Relaxed structures: Ba4AsSe2Cl

In Ba4AsSe2Cl, one As atom in 4 was replaced by Si, S or Te. All runs used one cell of 32 atoms, in which the atoms and the lattice relaxed.

Ba4AsSe2Cl (P2/m), relaxed in r2SCAN:
{"group": "P2/m", "cell": {"a": 8.082, "b": 4.719, "c": 8.119, "beta": 108.97}, "sites": [["As", "1a", 0, 0, 0], ["Ba", "2m", 0.2359, 0, 0.7446], ["Ba", "2n", 0.2417, 0.5, 0.2457], ["Cl", "1e", 0.5, 0.5, 0], ["Se", "1f", 0, 0.5, 0.5], ["Se", "1g", 0.5, 0, 0.5]]}

Ba4AsSe2Cl (P2/m), relaxed in PBEsol:
{"group": "P2/m", "cell": {"a": 7.961, "b": 4.645, "c": 7.998, "beta": 109.04}, "sites": [["As", "1a", 0, 0, 0], ["Ba", "2m", 0.2374, 0, 0.7449], ["Ba", "2n", 0.2431, 0.5, 0.2462], ["Cl", "1e", 0.5, 0.5, 0], ["Se", "1f", 0, 0.5, 0.5], ["Se", "1g", 0.5, 0, 0.5]]}

Ba4AsSe2Cl (P2/m), relaxed in r2SCAN+D3(BJ):
{"group": "P2/m", "cell": {"a": 8.031, "b": 4.693, "c": 8.078, "beta": 109.03}, "sites": [["As", "1a", 0, 0, 0], ["Ba", "2m", 0.2369, 0, 0.7452], ["Ba", "2n", 0.2422, 0.5, 0.2459], ["Cl", "1e", 0.5, 0.5, 0], ["Se", "1f", 0, 0.5, 0.5], ["Se", "1g", 0.5, 0, 0.5]]}

Ba4AsSe2Cl (P2/m), relaxed in HISS:
{"group": "P2/m", "cell": {"a": 8.059, "b": 4.707, "c": 8.096, "beta": 108.93}, "sites": [["As", "1a", 0, 0, 0], ["Ba", "2m", 0.2354, 0, 0.7442], ["Ba", "2n", 0.2414, 0.5, 0.2457], ["Cl", "1e", 0.5, 0.5, 0], ["Se", "1f", 0, 0.5, 0.5], ["Se", "1g", 0.5, 0, 0.5]]}

Si substituting for As in Ba4AsSe2Cl (P2/m), 1 in 4, spin-polarized, relaxed in r2SCAN:
{"group": "C2/m", "cell": {"a": 18.922, "b": 9.387, "c": 13.239, "beta": 90.35}, "sites": [["As", "2b", 0, 0.5, 0], ["As", "4i", 0.2494, 0, 0.4997], ["Ba", "4i", 0.005, 0.5, 0.7545], ["Ba", "4i", 0.0054, 0, 0.7492], ["Ba", "4i", 0.2449, 0, 0.7449], ["Ba", "4i", 0.2461, 0.5, 0.7453], ["Ba", "8j", 0.1237, 0.2503, 0.9976], ["Ba", "8j", 0.1285, 0.2511, 0.5021], ["Cl", "8j", 0.1252, 0.2523, 0.2508], ["Se", "2c", 0, 0, 0.5], ["Se", "2d", 0, 0.5, 0.5], ["Se", "4i", 0.2491, 0.5, 0.0004], ["Se", "8j", 0.1255, 0.2512, 0.7496], ["Si", "2a", 0, 0, 0]]}

Si substituting for As in Ba4AsSe2Cl (P2/m), 1 in 4, spin-polarized, relaxed in PBEsol:
{"group": "C2/m", "cell": {"a": 18.572, "b": 9.258, "c": 13.037, "beta": 90.3}, "sites": [["As", "2b", 0, 0.5, 0], ["As", "4i", 0.2494, 0, 0.4994], ["Ba", "4i", 0.0045, 0, 0.7493], ["Ba", "4i", 0.0045, 0.5, 0.7538], ["Ba", "4i", 0.2454, 0, 0.7452], ["Ba", "4i", 0.2465, 0.5, 0.746], ["Ba", "8j", 0.124, 0.2517, 0.9983], ["Ba", "8j", 0.1279, 0.251, 0.5018], ["Cl", "8j", 0.1254, 0.2523, 0.2508], ["Se", "2c", 0, 0, 0.5], ["Se", "2d", 0, 0.5, 0.5], ["Se", "4i", 0.2498, 0.5, 0.0008], ["Se", "8j", 0.1254, 0.2508, 0.75], ["Si", "2a", 0, 0, 0]]}

Si substituting for As in Ba4AsSe2Cl (P2/m), 1 in 4, spin-polarized, relaxed in r2SCAN+D3(BJ):
{"group": "C2/m", "cell": {"a": 18.801, "b": 9.335, "c": 13.165, "beta": 90.41}, "sites": [["As", "2b", 0, 0.5, 0], ["As", "4i", 0.2494, 0, 0.4997], ["Ba", "4i", 0.0047, 0.5, 0.7542], ["Ba", "4i", 0.0049, 0, 0.7492], ["Ba", "4i", 0.2452, 0, 0.7452], ["Ba", "4i", 0.2464, 0.5, 0.7456], ["Ba", "8j", 0.1238, 0.2504, 0.9979], ["Ba", "8j", 0.1283, 0.251, 0.502], ["Cl", "8j", 0.1252, 0.2522, 0.2507], ["Se", "2c", 0, 0, 0.5], ["Se", "2d", 0, 0.5, 0.5], ["Se", "4i", 0.2492, 0.5, 0.0004], ["Se", "8j", 0.1254, 0.2511, 0.7497], ["Si", "2a", 0, 0, 0]]}

Si substituting for As in Ba4AsSe2Cl (P2/m), 1 in 4, spin-polarized, relaxed in HISS:
{"group": "C2/m", "cell": {"a": 18.877, "b": 9.363, "c": 13.199, "beta": 90.34}, "sites": [["As", "2b", 0, 0.5, 0], ["As", "4i", 0.2494, 0, 0.4998], ["Ba", "4i", 0.0052, 0.5, 0.7546], ["Ba", "4i", 0.0057, 0, 0.7493], ["Ba", "4i", 0.2447, 0, 0.7449], ["Ba", "4i", 0.2459, 0.5, 0.7452], ["Ba", "8j", 0.1237, 0.2503, 0.9975], ["Ba", "8j", 0.1285, 0.2511, 0.5023], ["Cl", "8j", 0.1253, 0.2524, 0.2508], ["Se", "2c", 0, 0, 0.5], ["Se", "2d", 0, 0.5, 0.5], ["Se", "4i", 0.2491, 0.5, 0.0003], ["Se", "8j", 0.1255, 0.2512, 0.7496], ["Si", "2a", 0, 0, 0]]}

Si substituting for As in Ba4AsSe2Cl (P2/m), 1 in 4, spin-polarized, relaxed in HSE06:
{"group": "C2/m", "cell": {"a": 18.924, "b": 9.376, "c": 13.228, "beta": 90.23}, "sites": [["As", "2b", 0, 0.5, 0], ["As", "4i", 0.2494, 0, 0.4998], ["Ba", "4i", 0.0055, 0.5, 0.7548], ["Ba", "4i", 0.0059, 0, 0.7495], ["Ba", "4i", 0.2445, 0, 0.7447], ["Ba", "4i", 0.2456, 0.5, 0.7449], ["Ba", "8j", 0.1237, 0.2502, 0.9973], ["Ba", "8j", 0.1286, 0.2511, 0.5024], ["Cl", "8j", 0.1253, 0.2524, 0.2508], ["Se", "2c", 0, 0, 0.5], ["Se", "2d", 0, 0.5, 0.5], ["Se", "4i", 0.249, 0.5, 0.0003], ["Se", "8j", 0.1255, 0.2512, 0.7496], ["Si", "2a", 0, 0, 0]]}

S substituting for As in Ba4AsSe2Cl (P2/m), 1 in 4, relaxed in r2SCAN:
{"group": "C2/m", "cell": {"a": 18.709, "b": 9.377, "c": 13.145, "beta": 90.17}, "sites": [["As", "2b", 0, 0.5, 0], ["As", "4i", 0.2496, 0.5, 0.4999], ["Ba", "4i", 0.0037, 0.5, 0.752], ["Ba", "4i", 0.0038, 0, 0.7522], ["Ba", "4i", 0.2444, 0.5, 0.7447], ["Ba", "4i", 0.246, 0, 0.7449], ["Ba", "8j", 0.1221, 0.2506, 0.9976], ["Ba", "8j", 0.128, 0.2498, 0.5021], ["Cl", "8j", 0.1242, 0.2462, 0.2478], ["S", "2a", 0, 0, 0], ["Se", "2c", 0, 0, 0.5], ["Se", "2d", 0, 0.5, 0.5], ["Se", "4i", 0.2496, 0, 0.0004], ["Se", "8j", 0.1234, 0.2475, 0.7518]]}

S substituting for As in Ba4AsSe2Cl (P2/m), 1 in 4, relaxed in PBEsol:
{"group": "C2/m", "cell": {"a": 18.416, "b": 9.228, "c": 12.949, "beta": 90.18}, "sites": [["As", "2b", 0, 0.5, 0], ["As", "4i", 0.2496, 0.5, 0.5], ["Ba", "4i", 0.0033, 0.5, 0.7516], ["Ba", "4i", 0.0034, 0, 0.7524], ["Ba", "4i", 0.2448, 0.5, 0.7454], ["Ba", "4i", 0.2466, 0, 0.7455], ["Ba", "8j", 0.1223, 0.2497, 0.9981], ["Ba", "8j", 0.1275, 0.2497, 0.5016], ["Cl", "8j", 0.1243, 0.2463, 0.2479], ["S", "2a", 0, 0, 0], ["Se", "2c", 0, 0, 0.5], ["Se", "2d", 0, 0.5, 0.5], ["Se", "4i", 0.25, 0, 0.0002], ["Se", "8j", 0.1235, 0.2475, 0.7517]]}

S substituting for As in Ba4AsSe2Cl (P2/m), 1 in 4, relaxed in r2SCAN+D3(BJ):
{"group": "C2/m", "cell": {"a": 18.59, "b": 9.324, "c": 13.075, "beta": 90.22}, "sites": [["As", "2b", 0, 0.5, 0], ["As", "4i", 0.2496, 0.5, 0.4999], ["Ba", "4i", 0.0032, 0.5, 0.7519], ["Ba", "4i", 0.0034, 0, 0.7522], ["Ba", "4i", 0.2447, 0.5, 0.7449], ["Ba", "4i", 0.2465, 0, 0.7451], ["Ba", "8j", 0.1222, 0.2504, 0.9978], ["Ba", "8j", 0.1279, 0.2498, 0.5019], ["Cl", "8j", 0.1243, 0.2463, 0.2479], ["S", "2a", 0, 0, 0], ["Se", "2c", 0, 0, 0.5], ["Se", "2d", 0, 0.5, 0.5], ["Se", "4i", 0.2497, 0, 0.0004], ["Se", "8j", 0.1234, 0.2475, 0.7518]]}

S substituting for As in Ba4AsSe2Cl (P2/m), 1 in 4, relaxed in HSE06:
{"group": "C2/m", "cell": {"a": 18.715, "b": 9.363, "c": 13.129, "beta": 90.09}, "sites": [["As", "2b", 0, 0.5, 0], ["As", "4i", 0.2497, 0.5, 0.4999], ["Ba", "4i", 0.0043, 0.5, 0.7522], ["Ba", "4i", 0.0044, 0, 0.7523], ["Ba", "4i", 0.2439, 0.5, 0.7446], ["Ba", "4i", 0.2455, 0, 0.7447], ["Ba", "8j", 0.1221, 0.2507, 0.9974], ["Ba", "8j", 0.1281, 0.2498, 0.5023], ["Cl", "8j", 0.1239, 0.2458, 0.2475], ["S", "2a", 0, 0, 0], ["Se", "2c", 0, 0, 0.5], ["Se", "2d", 0, 0.5, 0.5], ["Se", "4i", 0.2496, 0, 0.0003], ["Se", "8j", 0.1235, 0.2475, 0.7519]]}

Te substituting for As in Ba4AsSe2Cl (P2/m), 1 in 4, relaxed in r2SCAN:
{"group": "C2/m", "cell": {"a": 18.808, "b": 9.454, "c": 13.24, "beta": 90.4}, "sites": [["As", "2b", 0, 0.5, 0], ["As", "4i", 0.2492, 0, 0.5003], ["Ba", "4i", 0.0044, 0.5, 0.7527], ["Ba", "4i", 0.0056, 0, 0.7416], ["Ba", "4i", 0.245, 0, 0.7441], ["Ba", "4i", 0.2463, 0.5, 0.7432], ["Ba", "8j", 0.1265, 0.2617, 0.9969], ["Ba", "8j", 0.1288, 0.2522, 0.502], ["Cl", "8j", 0.1243, 0.2488, 0.249], ["Se", "2c", 0, 0, 0.5], ["Se", "2d", 0, 0.5, 0.5], ["Se", "4i", 0.2467, 0, 0.0007], ["Se", "8j", 0.1247, 0.2497, 0.7506], ["Te", "2a", 0, 0, 0]]}

Te substituting for As in Ba4AsSe2Cl (P2/m), 1 in 4, relaxed in PBEsol:
{"group": "C2/m", "cell": {"a": 18.511, "b": 9.303, "c": 13.041, "beta": 90.4}, "sites": [["As", "2b", 0, 0.5, 0], ["As", "4i", 0.2493, 0, 0.5003], ["Ba", "4i", 0.004, 0.5, 0.7523], ["Ba", "4i", 0.0051, 0, 0.7418], ["Ba", "4i", 0.2456, 0, 0.7448], ["Ba", "4i", 0.2468, 0.5, 0.744], ["Ba", "8j", 0.1267, 0.2611, 0.9974], ["Ba", "8j", 0.1282, 0.252, 0.5015], ["Cl", "8j", 0.1243, 0.2488, 0.2489], ["Se", "2c", 0, 0, 0.5], ["Se", "2d", 0, 0.5, 0.5], ["Se", "4i", 0.2465, 0, 0.0006], ["Se", "8j", 0.1247, 0.2497, 0.7506], ["Te", "2a", 0, 0, 0]]}

Te substituting for As in Ba4AsSe2Cl (P2/m), 1 in 4, relaxed in r2SCAN+D3(BJ):
{"group": "C2/m", "cell": {"a": 18.686, "b": 9.401, "c": 13.167, "beta": 90.46}, "sites": [["As", "2b", 0, 0.5, 0], ["As", "4i", 0.2492, 0, 0.5004], ["Ba", "4i", 0.004, 0.5, 0.7525], ["Ba", "4i", 0.0052, 0, 0.7417], ["Ba", "4i", 0.2455, 0, 0.7444], ["Ba", "4i", 0.2467, 0.5, 0.7435], ["Ba", "8j", 0.1266, 0.2616, 0.9971], ["Ba", "8j", 0.1286, 0.2521, 0.5018], ["Cl", "8j", 0.1243, 0.2489, 0.2489], ["Se", "2c", 0, 0, 0.5], ["Se", "2d", 0, 0.5, 0.5], ["Se", "4i", 0.2464, 0, 0.0007], ["Se", "8j", 0.1247, 0.2497, 0.7507], ["Te", "2a", 0, 0, 0]]}

Te substituting for As in Ba4AsSe2Cl (P2/m), 1 in 4, relaxed in HSE06:
{"group": "C2/m", "cell": {"a": 18.816, "b": 9.439, "c": 13.225, "beta": 90.29}, "sites": [["As", "2b", 0, 0.5, 0], ["As", "4i", 0.2492, 0, 0.5003], ["Ba", "4i", 0.0049, 0.5, 0.7529], ["Ba", "4i", 0.0062, 0, 0.7416], ["Ba", "4i", 0.2444, 0, 0.7438], ["Ba", "4i", 0.2458, 0.5, 0.743], ["Ba", "8j", 0.1264, 0.2617, 0.9966], ["Ba", "8j", 0.1289, 0.2523, 0.5022], ["Cl", "8j", 0.1242, 0.2488, 0.2489], ["Se", "2c", 0, 0, 0.5], ["Se", "2d", 0, 0.5, 0.5], ["Se", "4i", 0.2468, 0, 0.0006], ["Se", "8j", 0.1247, 0.2498, 0.7506], ["Te", "2a", 0, 0, 0]]}
